Computed properties of Hg2BeSeTe2 (P3m1)

Hg2BeSeTe2 was built from Hg2ZnSeTe2 (P3m1; itself made from HgTe by substitution) by replacing Zn by Be.

Structure relaxed by r2SCAN in the program VASP. Also run on that structure: the hybrid HSE06 (VASP). Relaxed separately: PBEsol (GPAW) and the machine-learned potential PET-OMat-S.

Computing times, on virtual CPUs of a shared Intel Xeon server
Method | k-points | One run
r2SCAN (VASP) | 6×6×2 | not given
r2SCAN (GPAW) | 6×6×2 | 98 s on 2 CPUs
PBEsol (GPAW) | 6×6×2 | 47 s on 2 CPUs
TM (VASP) | 6×6×2 | not given
PBE0 (VASP) | 4×4×1 | not given
HSE06 (VASP) | 5×5×2 | not given
PET-OMat-S | n/a | under 1 s on 1 CPU
One run is the wall time to compute the 6-atom cell from scratch, at fixed geometry with those k-points, plus any analysis of its bands, orbitals and charges, which differs between methods. Semilocal runs correct the energies, forces and stresses of HSE06 (VASP) for a coarse k-mesh, and a single run's time leaves them out.

A machine-learned potential finds that this structure, once disturbed, distorts and gains at least 54 meV per atom. Spin-orbit coupling is left out of the properties listed below, though the crystal holds Hg and Te. The HSE06 k-mesh is coarse, which can put its gap about 0.1 eV off.

Property | r2SCAN | HSE06 | PBEsol | PET-OMat-S
Band gap (eV) | 0.08 | 0.46 | 0.00 | n/a
Formation energy (eV/atom) | −0.187 | n/a | −0.147 | −0.130
Volume per atom (Å³) | 29.31 | n/a | 28.56 | 30.14

The r2SCAN gap is so narrow that the bands may be crossed or inverted. PBE0 typically makes a semiconductor's gap 0.5 eV too wide. The hybrid PBE0 in the program VASP disagrees on the band gap, giving 1.06 eV.

At 0 K, PET-OMat-S finds it unstable against strain.

The crystal is trigonal, P3m1 (No. 156), with a = 4.328 Å, c = 10.838 Å. Its sites are Be 1a (0, 0, 0.9916); Se 1b (1/3, 2/3, 0.9401); Te 1a (0, 0, 0.2130), 1c (2/3, 1/3, 0.5818); Hg 1c (2/3, 1/3, 0.3269), 1b (1/3, 2/3, 0.6965). Be has 3 Se at 2.56 and 1 Te at 2.40 Å.